Crystal record: Ca3GeSe4 (Pmmm)

Ca3GeSe4 was built from Ca3PbSe4 (Pmmm) by replacing Pb by Ge.

Method
r2SCAN: meta-GGA DFT (our DFT code), gave the structure
HSE06@PBE: hybrid DFT (GPAW), at the r2SCAN geometry
PBEsol: plane-wave DFT (our DFT code), relaxed for itself
MACE-MPA-0: machine-learned potential, relaxed for itself

Computing times, on virtual CPUs of a shared Intel Xeon (Granite Rapids) server
Method | k-points | One run
r2SCAN (our DFT code) | 6×4×3 | 31 s on 1 CPU
r2SCAN (VASP) | 6×4×3 | not given
PBEsol (our DFT code) | 6×4×3 | 20 s on 1 CPU
HSE06@PBE (GPAW) | 4×3×2 | not given
MACE-MPA-0 | n/a | under 1 s on 1 CPU
One run is the wall time to compute the 8-atom cell from scratch, at fixed geometry with those k-points, plus any analysis of its bands, orbitals and charges, which differs between methods.

A machine-learned potential finds that this structure, once disturbed, distorts and gains at least 7 meV per atom.

Structure
The crystal is orthorhombic (Pmmm). Its primitive cell in POSCAR format:
Ca3GeSe4
1.0
4.152 0 0
0 5.8768 0
0 0 8.3214
Ca Se Ge
3 4 1
Direct
0.5 0 0.2471
0 0.5 0.5
0.5 0 0.7529
0 0 0.5
0.5 0.5 0.7579
0 0 0
0.5 0.5 0.2421
0 0.5 0

Ca has 6 Se at 2.92 to 2.99 Å; Ge has 6 Se at 2.89 to 2.94 Å.

Properties
Property | Method and value
Band gap (eV) | r2SCAN gives 1.56, HSE06@PBE gives 1.92, PBEsol gives 1.36
Formation energy (eV/atom) | r2SCAN gives −1.743, PBEsol gives −1.564, MACE-MPA-0 gives −1.560
Volume per atom (Å³) | r2SCAN gives 25.38, PBEsol gives 24.53, MACE-MPA-0 gives 25.83
Bulk modulus (GPa) | PBEsol gives 54, MACE-MPA-0 gives 50
Harmonic-mean electron mass (m_e) | PBEsol gives 0.155
Harmonic-mean hole mass (m_e) | r2SCAN gives 0.44
Shear modulus (GPa) | PBEsol gives 34, MACE-MPA-0 gives 32

In r2SCAN the gap is indirect; the valence edge is mainly Se p and Ge s; the conduction edge is mainly Ge p.

Stability
At 0 K, PBEsol finds it unstable, with imaginary vibration at the zone centre (down to 87i cm⁻¹).